Computed properties of K2Ca2IBr5 (P1)

K2Ca2IBr5 was derived from KCaBr3 (R-3) by replacing 16.7% of the Br by I in an ordered pattern.

We optimised the atoms and lattice with plane-wave HSE06. We then ran the hybrid RS-DDH+SOC on the result. For comparison we relaxed it with r2SCAN.

Computing times, on virtual CPUs of a shared AMD EPYC server
Method | k-points | One run
HSE06 | 2×2×2 | 52 s on 1 CPU
r2SCAN | 5×5×5 | 4.2 min on 1 CPU
r2SCAN+rVV10 | 5×5×5 | 55 s on 2 CPUs
RS-DDH+SOC | 3×3×3 | 3.2 min on 6 CPUs
One run is the wall time to compute the 10-atom cell from scratch, at fixed geometry with those k-points, plus any analysis of its bands, orbitals and charges, which differs between methods. One run of RS-DDH+SOC leaves out the run for its permittivity. Semilocal runs correct the energies, forces and stresses of HSE06 for a coarse k-mesh, and a single run's time leaves them out.

The formation energy's elemental references include the Br2 molecule and the I2 molecule. RS-DDH is a range-separated dielectric-dependent hybrid on PBE, with a quarter of exact exchange within the Thomas-Fermi range and a share 1/ε∞ beyond it. By the cell's electronic permittivity in r2SCAN, 1/ε∞ is 37.5%. The HSE06 k-mesh is coarse, which can put its gap about 0.05 eV off.

The crystal is triclinic (P1). Its primitive cell in extended XYZ format, in Å:
10
Lattice="3.6896 2.3388 7.3626 -3.9495 2.361 7.4932 -0.111 -4.4568 7.3538" pbc="T T T"
K -0.335 0.299 19.107
K -0.262 0.014 3.21
Ca -0.195 0.171 14.63
Ca -0.065 0.024 7.483
I -1.078 2.383 9.271
Br 0.663 -2.192 13.103
Br 2.405 -0.301 8.963
Br -2.67 0.558 13.137
Br -1.597 -1.886 9.05
Br 1.279 2.146 13.094

K has 5 Br at 3.21 to 3.63 and 1 I at 3.45 to 3.54 Å; Ca has 5 Br at 2.90 to 2.96 and 1 I at 3.13 to 3.16 Å.

Property | HSE06 | r2SCAN | RS-DDH+SOC
Band gap (eV) | 5.39 | 5.03 | 6.67
Formation energy (eV/atom) | −2.092 | −2.235 | n/a
Volume per atom (Å³) | 38.48 | 37.67 | n/a
Harmonic-mean electron mass (m_e) | n/a | 0.374 | n/a

At 0 K, HSE06 finds no imaginary vibration at the zone centre, though the machine-learned potential PET-OMat-S finds a vibration that is very soft or unstable. Its HSE06 energy of mixing from KCaBr3 and KCaI3 in the R-3 structure is +3 meV/atom.